Computed properties of Au3P2 (P-4m2)

This crystal was built from Rh3P2 (P-4m2) by replacing Rh by Au.

How was it computed?
The geometry is from r2SCAN (500 eV cutoff) under symmetry constraints. Values from the hybrid HSE06 follow a separate relaxation.

Computing times, on virtual CPUs of a shared AMD EPYC server
Method | k-points | One run
r2SCAN | 12×12×6 | 72 s on 1 CPU
r2SCAN+SOC | 12×12×6 | 2.1 min on 1 CPU
HSEsol | 10×10×5 | 46 s on 6 CPUs
HSE06 | 10×10×5 | 58 s on 6 CPUs
One run is the wall time to compute the 5-atom cell from scratch, at fixed geometry with those k-points, plus any analysis of its bands, orbitals and charges, which differs between methods.

A machine-learned potential finds that this structure, once disturbed, distorts and gains at least 115 meV per atom. The formation energy's elemental references include orthorhombic P. The plasma energy is the unscreened one, from the bands' slopes on the Fermi surface, which was sampled on a fine grid of its own, and not on the k-mesh. It is not the plasmon's energy, which is shifted by transitions between bands. Among metals that have been measured, Drude fits to optical data mostly come within 10% of such values for simple and noble metals. They are up to about 40% lower for transition metals and their compounds, and lower still for strongly correlated ones. The mean over directions is a root mean square, and can be far from the value in any one direction: here the values in the basal plane and along c differ by a factor of up to 1.5. Spin-orbit coupling can matter with Au: in tests on metals with 5d elements, it lowered the plasma energy by 5% typically and 17% at most. The product ρλ of resistivity and mean free path follows from the Fermi surface alone, which was sampled on a fine grid of its own, and not on the k-mesh. It assumes one mean free path λ for all electrons, and gives neither ρ nor λ by itself. The smaller it is, the less resistivity a thin film's or wire's surfaces add. As a guide to real films it is rough: among metals that have been measured, fits to resistivity against thickness match it for some, and are larger for most, at times tenfold. The mean over directions is a harmonic one, and can be far from the value in any one direction: here the values in the basal plane and along c differ by a factor of up to 2.1. Spin-orbit coupling can matter with Au: in tests on W and Pt, it raised ρλ by 10 to 25%. HSE06 tends to make a metal's bands too wide and its moments too large, so a GGA is often nearer to measurement.

What does the calculation predict?
Method | Formation energy (eV/atom) | Volume per atom (Å³) | Drude plasma energy (mean over directions), in eV | Resistivity times mean free path, ρλ (mean over directions), in 10⁻¹⁶ Ω m²
r2SCAN | 0.278 | 18.20 | 6.90 | 9.7
HSE06 | 0.343 | 18.08 | n/a | n/a

It has no band gap in r2SCAN, and the states at the Fermi level are mainly P p and Au d. It has none in HSEsol or HSE06 either.

What is known of its stability?
At 0 K, PBEsol in a DFT program finds it unstable against strain. In r2SCAN it is unstable against its elements.

Where are the atoms?
Tetragonal, P-4m2 (No. 115), with a = 3.738 Å, c = 6.515 Å
P 2g (1/2, 0, 0.290)
Au 1a (0, 0, 0), 2g (0, 1/2, 0.321)